Computed properties of La4PS3 (Pm-3m)

This crystal was modelled from LaS (Fm-3m) by replacing 25% of the S by P in an ordered pattern.

Structure relaxed by PBEsol in the program VASP. Relaxed separately: the machine-learned potential PET-OMAD-S.

Computing times, on virtual CPUs of a shared server
Method | k-points | One run
PBEsol (VASP) | 7×7×7 | 2.6 min on 1 CPU
PET-OMAD-S | n/a | under 1 s on 1 CPU
One run is the wall time to compute the 8-atom cell from scratch, at fixed geometry with those k-points, plus any analysis of its bands, orbitals and charges, which differs between methods.

The formation energy's elemental references include orthorhombic P and the S8 molecule. The thermal expansion is from quasi-harmonic theory to first order, for the perfect crystal. Against 85 measured crystals, PBEsol's mean coefficient was typically 8% off in insulators and 12% in metals, mostly too low, and one time in ten a quarter off or more. The phonons were computed in supercells, with k-meshes of their own and a smearing of 0.3 eV. The learned potential's expansion is only a rough guide: typically 10% off PBEsol's, and at times a third or more. A metal's electrons add a small part, which the learned potential leaves out. The heat capacity is that of harmonic phonons and any free electrons at the static lattice, with the work of expansion. Against 97 measured crystals, PBEsol's heat capacity was typically 1.5% off, and one time in ten 5% or more.

The crystal is cubic (Pm-3m). Its primitive cell in JSON:
{"lattice_angstrom": [[5.8464, 0.0, 0.0], [0.0, -5.8464, 0.0], [0.0, 0.0, -5.8464]], "species": ["P", "S", "S", "S", "La", "La", "La", "La"], "fractional": [[0.5, 0.5, 0.5], [0.5, 0.0, 0.0], [0.0, 0.5, 0.0], [0.0, 0.0, 0.5], [0.0, 0.0, 0.0], [0.0, 0.5, 0.5], [0.5, 0.0, 0.5], [0.5, 0.5, 0.0]]}

At 0 K, PBEsol finds no imaginary vibration at the zone centre.

Property | PBEsol | PET-OMAD-S
Formation energy (eV/atom) | −2.107 | −1.947
Volume per atom (Å³) | 24.98 | 25.12
Mean linear thermal expansion coefficient at 300 K (10⁻⁶/K) | 9.31 | 12.77
Heat capacity at constant pressure at 300 K (J/(K·mol of atoms)) | 24.0 | 24.2

It has no band gap in PBEsol, and the states at the Fermi level are mainly La d and La f.